Relaxed structures from a DFT study of Ge on C's site in SiC (F-43m)

They can include metastable forms, forms that only their symmetry keeps from distorting, and reference structures, such as a clean host or a free molecule. Many lattices were held, and may come from another functional.

A supercell with the defect (31 C, 1 Ge and 32 Si atoms, charge +2, net moment 2 μB), relaxed in r2SCAN:
64
Lattice="0 8.7081 0 -8.7081 0 0 0 0 8.7081" pbc="T T T"
Si -4.337 -0.001 -0.001
Si -2.194 2.178 -0.001
Si -0.001 4.371 -0.001
Si -6.53 6.514 -0.001
Ge -7.62 1.089 1.089
C -3.266 1.089 1.089
C -5.399 3.31 1.096
C -1.132 3.31 1.081
C -7.62 5.443 1.089
C -3.266 5.443 1.089
C -5.399 7.576 1.081
C -1.132 7.576 1.096
Si -2.194 -0.001 2.178
Si -4.337 2.178 2.178
Si -6.53 4.371 2.178
Si -2.205 4.383 2.191
Si -4.326 6.503 2.191
Si -0.001 6.514 2.178
Si -0.191 2.368 2.368
Si -6.34 8.517 2.368
C -5.399 1.096 3.31
C -1.132 1.081 3.31
C -7.612 3.309 3.309
C -3.267 3.27 3.27
C -5.438 5.441 3.27
C -1.093 5.444 3.27
C -7.627 7.576 3.309
C -3.264 7.615 3.27
Si -0.001 -0.001 4.371
Si -6.53 2.178 4.371
Si -2.205 2.191 4.383
Si -4.352 4.357 4.357
Si -0.014 4.383 4.383
Si -6.517 6.503 4.383
Si -2.18 6.529 4.357
Si -4.326 8.694 4.383
C -7.62 1.089 5.443
C -3.266 1.089 5.443
C -5.438 3.27 5.441
C -1.093 3.27 5.444
C -7.62 5.443 5.443
C -3.266 5.443 5.443
C -5.438 7.615 5.444
C -1.093 7.615 5.441
Si -6.53 -0.001 6.514
Si -4.326 2.191 6.503
Si -0.001 2.178 6.514
Si -6.517 4.383 6.503
Si -2.18 4.357 6.529
Si -4.352 6.529 6.529
Si -0.014 6.503 6.503
Si -2.205 8.694 6.503
C -5.399 1.081 7.576
C -1.132 1.096 7.576
C -7.627 3.309 7.576
C -3.264 3.27 7.615
C -5.438 5.444 7.615
C -1.093 5.441 7.615
C -7.612 7.576 7.576
C -3.267 7.615 7.615
Si -6.34 2.368 8.517
Si -0.191 8.517 8.517
Si -4.326 4.383 8.694
Si -2.205 6.503 8.694

A supercell with the defect (107 C, 1 Ge and 108 Si atoms, charge +2, net moment 2 μB), relaxed in r2SCAN:
216
Lattice="0 13.0622 0 -13.0622 0 0 0 0 13.0622" pbc="T T T"
Si -2.205 2.178 -0.001
Si -10.884 10.857 -0.001
Ge -11.952 1.111 1.066
C -7.615 1.09 1.087
C -3.272 1.087 1.09
C -9.73 3.332 1.084
C -5.443 3.268 1.088
C -1.127 3.303 1.081
C -11.972 5.447 1.087
C -7.595 5.467 1.089
C -3.28 5.457 1.083
C -9.794 7.62 1.088
C -5.441 7.621 1.087
C -1.091 7.618 1.089
C -11.975 9.79 1.09
C -7.605 9.782 1.083
C -3.288 9.775 1.094
C -9.759 11.935 1.081
C -1.147 11.916 1.098
C -5.444 11.971 1.089
Si -6.526 -0.001 2.178
Si -8.686 2.187 2.169
Si -4.363 2.18 2.18
Si -10.875 4.376 2.169
Si -6.526 4.362 2.177
Si -2.219 4.394 2.193
Si -8.7 6.536 2.177
Si -4.363 6.539 2.183
Si -0.001 6.536 2.178
Si -10.882 8.699 2.18
Si -6.523 8.699 2.183
Si -2.184 8.7 2.181
Si -8.668 10.844 2.193
Si -4.363 10.878 2.181
Si -0.007 10.853 2.184
Si -2.21 13.055 2.184
Si -0.206 2.349 2.383
Si -10.713 12.857 2.383
C -9.759 1.096 3.304
C -5.444 1.088 3.268
C -1.147 1.079 3.324
C -11.966 3.303 3.304
C -7.615 3.27 3.268
C -3.274 3.269 3.272
C -9.793 5.447 3.268
C -5.443 5.446 3.269
C -1.093 5.449 3.27
C -11.974 7.618 3.268
C -7.616 7.619 3.269
C -3.27 7.618 3.27
C -9.793 9.788 3.272
C -5.444 9.792 3.27
C -1.096 9.787 3.273
C -11.984 11.916 3.324
C -7.613 11.969 3.27
C -3.275 11.966 3.273
Si -10.884 2.178 4.382
Si -6.526 2.181 4.357
Si -2.227 2.184 4.404
Si -8.705 4.357 4.355
Si -4.364 4.362 4.363
Si -0.016 4.394 4.396
Si -10.881 6.536 4.357
Si -6.531 6.532 4.358
Si -2.186 6.539 4.364
Si -8.7 8.698 4.363
Si -4.356 8.706 4.36
Si -0.004 8.7 4.361
Si -10.878 10.835 4.404
Si -6.523 10.876 4.364
Si -2.183 10.879 4.36
Si -8.668 13.046 4.396
Si -4.363 13.058 4.361
Si -0.007 13.055 4.387
C -11.975 1.087 5.449
C -9.793 3.269 5.447
C -5.443 3.268 5.446
C -7.618 5.444 5.443
C -3.268 5.444 5.445
C -9.794 7.619 5.446
C -5.443 7.619 5.444
C -1.093 7.618 5.447
C -7.618 9.794 5.445
C -3.268 9.794 5.445
C -5.444 11.97 5.447
C -7.605 1.094 5.457
C -3.288 1.083 5.465
C -1.095 3.269 5.451
C -11.968 5.457 5.457
C -11.98 9.775 5.465
C -9.793 11.967 5.451
C -1.096 11.966 5.452
Si -8.703 2.182 6.538
Si -4.364 2.181 6.541
Si -0.003 2.18 6.541
Si -10.881 4.359 6.538
Si -6.53 4.359 6.531
Si -2.186 4.362 6.541
Si -8.704 6.532 6.531
Si -4.357 6.533 6.534
Si -0.006 6.539 6.54
Si -10.882 8.699 6.541
Si -6.529 8.705 6.534
Si -2.183 8.706 6.533
Si -8.7 10.876 6.541
Si -4.356 10.88 6.533
Si -0.004 10.878 6.54
Si -10.882 13.059 6.541
Si -6.523 13.056 6.54
Si -2.184 13.058 6.54
C -9.794 1.089 7.62
C -5.441 1.09 7.619
C -1.091 1.088 7.621
C -11.973 3.268 7.62
C -7.614 3.27 7.617
C -3.269 3.268 7.62
C -9.792 5.448 7.617
C -5.442 5.444 7.619
C -1.092 5.446 7.62
C -11.973 7.621 7.619
C -7.618 7.621 7.619
C -3.267 7.619 7.62
C -9.794 9.793 7.62
C -5.443 9.795 7.62
C -1.093 9.792 7.621
C -11.974 11.971 7.621
C -7.616 11.971 7.62
C -3.27 11.97 7.621
Si -8.7 0 8.703
Si -0.001 -0.001 8.703
Si -10.878 2.184 8.703
Si -6.52 2.182 8.697
Si -2.18 2.181 8.703
Si -8.698 4.364 8.698
Si -4.354 4.359 8.707
Si 0 4.362 8.703
Si -10.88 6.542 8.697
Si -6.528 6.534 8.705
Si -2.181 6.532 8.708
Si -8.704 8.708 8.707
Si -4.357 8.705 8.706
Si -0.006 8.699 8.7
Si -10.881 10.882 8.703
Si -6.531 10.881 8.708
Si -2.186 10.876 8.7
Si -4.363 13.056 8.7
C -11.972 1.09 9.792
C -7.595 1.088 9.772
C -3.28 1.094 9.782
C -9.786 3.276 9.783
C -5.44 3.27 9.791
C -1.091 3.27 9.792
C -7.614 5.448 9.791
C -3.265 5.444 9.795
C -11.975 5.467 9.772
C -9.792 7.622 9.791
C -5.442 7.621 9.795
C -1.092 7.619 9.793
C -11.968 9.782 9.782
C -7.618 9.797 9.795
C -3.268 9.794 9.795
C -9.793 11.971 9.792
C -5.443 11.971 9.793
C -1.093 11.969 9.79
Si -8.659 2.189 10.836
Si -10.873 4.403 10.836
Si -0.016 10.844 10.845
Si -2.219 13.046 10.845
Si -10.875 0.008 10.863
Si -6.526 0 10.877
Si -13.054 2.187 10.863
Si -4.361 2.182 10.88
Si -6.521 4.364 10.875
Si -2.178 4.357 10.882
Si -8.698 6.541 10.875
Si -4.354 6.532 10.881
Si 0 6.536 10.877
Si -10.881 8.701 10.88
Si -6.53 8.708 10.881
Si -2.186 8.698 10.877
Si -8.705 10.884 10.882
Si -4.364 10.876 10.877
C -9.73 1.093 11.907
C -1.127 1.096 11.936
C -11.969 3.332 11.907
C -11.966 11.935 11.936
C -5.443 1.089 11.971
C -7.606 3.276 11.963
C -3.27 3.269 11.97
C -5.44 5.448 11.969
C -1.091 5.447 11.97
C -9.786 5.456 11.963
C -11.973 7.62 11.971
C -7.614 7.622 11.969
C -3.269 7.619 11.971
C -9.793 9.792 11.97
C -5.443 9.793 11.971
C -1.095 9.788 11.97
C -7.615 11.971 11.97
C -3.274 11.967 11.97
Si -10.693 2.369 12.87
Si -0.206 12.857 12.89
Si -8.659 4.403 13.05
Si -8.686 0.008 13.052
Si -6.526 2.184 13.056
Si -13.054 4.376 13.052
Si -4.361 4.359 13.058
Si -10.878 6.536 13.056
Si -6.52 6.542 13.057
Si -2.18 6.536 13.058
Si -8.703 8.701 13.058
Si -4.364 8.699 13.059
Si -0.003 8.699 13.059
Si -2.227 10.835 13.055
Si -6.526 10.882 13.058
Si -4.363 13.059 13.059

A supercell with the defect (31 C, 1 Ge and 32 Si atoms, charge +2, net moment 2 μB), relaxed in HSE06 with r2SCAN's correction to the forces for the k-mesh:
64
Lattice="0 8.6873 0 -8.6873 0 0 0 0 8.6873" pbc="T T T"
Ge -7.598 1.089 1.083
C -3.259 1.085 1.087
C -5.385 3.302 1.094
C -1.128 3.298 1.078
C -7.602 5.428 1.087
C -3.259 5.429 1.087
C -5.39 7.559 1.078
C -1.131 7.556 1.096
Si -2.189 0 2.172
Si -4.326 2.174 2.171
Si -6.513 4.362 2.171
Si -2.199 4.373 2.184
Si -4.315 6.488 2.184
Si 0 6.499 2.172
Si -0.199 2.368 2.37
Si -6.319 8.489 2.37
C -5.39 1.094 3.3
C -1.131 1.075 3.303
C -7.594 3.298 3.3
C -3.26 3.26 3.263
C -5.427 5.427 3.263
C -1.091 5.429 3.263
C -7.612 7.556 3.303
C -3.258 7.596 3.263
Si -4.339 4.348 4.345
Si -2.174 6.514 4.346
Si 0 0 4.36
Si -6.514 2.174 4.36
Si -2.2 2.187 4.372
Si -0.012 4.373 4.371
Si -6.501 6.487 4.372
Si -4.315 8.675 4.371
C -7.602 1.085 5.431
C -3.259 1.085 5.43
C -5.426 3.261 5.428
C -1.091 3.26 5.432
C -7.603 5.429 5.43
C -3.259 5.428 5.431
C -5.427 7.596 5.432
C -1.091 7.596 5.43
Si -6.513 0.001 6.498
Si -4.313 2.187 6.485
Si 0.001 2.174 6.498
Si -2.173 4.348 6.511
Si -6.5 4.374 6.485
Si -4.339 6.514 6.511
Si -0.012 6.488 6.487
Si -2.199 8.675 6.487
C -5.385 1.077 7.557
C -1.128 1.094 7.561
C -7.61 3.302 7.557
C -3.257 3.261 7.598
C -5.426 5.431 7.598
C -1.091 5.427 7.599
C -7.594 7.559 7.562
C -3.26 7.596 7.599
Si -6.317 2.371 8.488
Si -0.199 8.489 8.491
Si -4.326 0.001 8.685
Si -2.188 2.174 8.686
Si -4.313 4.374 8.672
Si 0.001 4.362 8.685
Si -6.514 6.5 8.686
Si -2.2 6.487 8.673

A supercell with the defect (31 C, 1 Ge and 32 Si atoms, charge +2, net moment 2 μB), relaxed in PBEsol with r2SCAN's correction to the forces for the k-mesh:
64
Lattice="0 8.7165 0 -8.7165 0 0 0 0 8.7165" pbc="T T T"
Si -0.001 4.376 -0.001
Si -4.341 8.715 -0.001
Ge -7.631 1.086 1.093
C -3.27 1.089 1.091
C -5.405 3.311 1.102
C -1.137 3.315 1.081
C -7.628 5.447 1.091
C -3.27 5.447 1.09
C -5.402 7.579 1.081
C -1.134 7.582 1.099
Si -2.194 0 2.179
Si -4.341 2.18 2.18
Si -6.537 4.376 2.18
Si -2.207 4.389 2.192
Si -4.328 6.51 2.192
Si 0 6.523 2.179
Si -0.193 2.378 2.372
Si -6.338 8.524 2.372
C -5.402 1.098 3.317
C -1.135 1.08 3.314
C -7.618 3.315 3.316
C -3.271 3.272 3.274
C -5.444 5.446 3.274
C -1.094 5.449 3.274
C -7.637 7.582 3.314
C -3.268 7.622 3.274
Si 0 0 4.373
Si -6.536 2.181 4.373
Si -2.206 2.194 4.386
Si -4.355 4.361 4.36
Si -0.013 4.389 4.386
Si -6.522 6.51 4.385
Si -2.18 6.536 4.36
Si -4.328 8.703 4.386
C -7.628 1.089 5.449
C -3.27 1.089 5.449
C -5.445 3.271 5.448
C -1.095 3.272 5.45
C -7.628 5.447 5.449
C -3.27 5.447 5.449
C -5.444 7.622 5.45
C -1.094 7.622 5.447
Si -4.329 2.194 6.508
Si -0.001 2.18 6.52
Si -6.523 4.387 6.508
Si -2.181 4.361 6.534
Si -4.355 6.535 6.534
Si -0.013 6.51 6.507
Si -6.537 8.715 6.52
Si -2.207 8.703 6.507
C -5.405 1.077 7.584
C -1.137 1.098 7.581
C -7.64 3.311 7.584
C -3.269 3.271 7.624
C -5.445 5.447 7.624
C -1.095 5.446 7.623
C -7.618 7.579 7.581
C -3.271 7.622 7.623
Si -6.339 2.377 8.518
Si -0.193 8.524 8.517
Si -2.194 2.181 8.715
Si -4.329 4.387 8.702
Si -6.536 6.522 8.715
Si -2.206 6.51 8.701
